V2Se3Te (P-6m2)

This crystal was built from Mo2Se3Te (P-6m2) by replacing Mo by Ti, then replacing Ti by V.

Method
We optimised the atoms and lattice with plane-wave r2SCAN+rVV10 in VASP, keeping the symmetry. We then ran PBEsol+SOC (VASP) on the result. For comparison we relaxed it with rev-vdW-DF2 (VASP).

Computing times, on virtual CPUs of a shared Intel Xeon server
Method | k-points | One run
r2SCAN+rVV10 (VASP) | 11×11×1 | not given
rev-vdW-DF2 (VASP) | 11×11×1 | not given
PBEsol+SOC (VASP) | 11×11×1 | not given
r2SCAN (VASP) | 11×11×1 | not given
SCAN+rVV10 (VASP) | 11×11×1 | not given
PBEsol+DMFT (w2dynamics) | 12×12×2 | 12 min on 16 CPUs
One run is the wall time to compute the 12-atom cell from scratch, at fixed geometry with those k-points, plus any analysis of its bands, orbitals and charges, which differs between methods. DMFT's k-points and times are for primitive cells, which can have fewer atoms, and one run covers its bands and all the iterations of its loop.

r2SCAN+rVV10 tends to overstate a metal's moments. The density of states is a broadened average over interpolated bands, and can be 20% or more from the value at the Fermi level itself. The spins were started parallel, and another order may lie lower.

Properties
Property | r2SCAN+rVV10 | rev-vdW-DF2 | PBEsol+SOC
Formation energy (eV/atom) | −0.713 | −0.592 | n/a
Spin moment per atom (μB) | 0.34 | 0.29 | 0.30
Volume per atom (Å³) | 21.99 | 21.18 | n/a
Density of states within 0.4 eV of E_F (states/eV per atom) | 0.32 | 0.58 | 0.56

It has no band gap in r2SCAN+rVV10, and the states at the Fermi level are mainly V d. The hybrid HSE06 in the program VASP has no result, as it failed a test of convergence. Dynamical mean-field theory (PBEsol+DMFT in w2dynamics; U = 4.9 eV and J = 0.64 eV on V d; a static U of 3 eV on Se p and 2 eV on Te p) describes the paramagnet at 600 K. Such results depend on U and J, and some true Mott insulators stay metals. The paramagnet is a metal whose quasiparticles are damped, so its mass enhancement is rough. It has a mass enhancement of 1.7 and unscreened d moments of up to 0.8 μB.

Structure
The crystal is hexagonal, P-6m2 (No. 187), with a = 3.403 Å, c = 26.309 Å. Its sites are Se 2i (2/3, 1/3, 0.1832), 2i (2/3, 1/3, 0.3023), 2g (0, 0, 0.0596); V 1e (2/3, 1/3, 0), 1f (2/3, 1/3, 1/2), 2g (0, 0, 0.2427); Te 2g (0, 0, 0.4314).